Relaxed structures: CaZrO3

In CaZrO3, every Zr atom was replaced by Ti, Sn or Hf. Each began in the structure of CaZrO3, and the atoms and the lattice relaxed within its symmetry.

CaHfO3 (Pm-3m), unstable to distortion according to a learned potential, relaxed in r2SCAN:
{"group": "Pm-3m", "cell": {"a": 4.082}, "sites": [["Ca", "1a", 0, 0, 0], ["Hf", "1b", 0.5, 0.5, 0.5], ["O", "3c", 0, 0.5, 0.5]]}
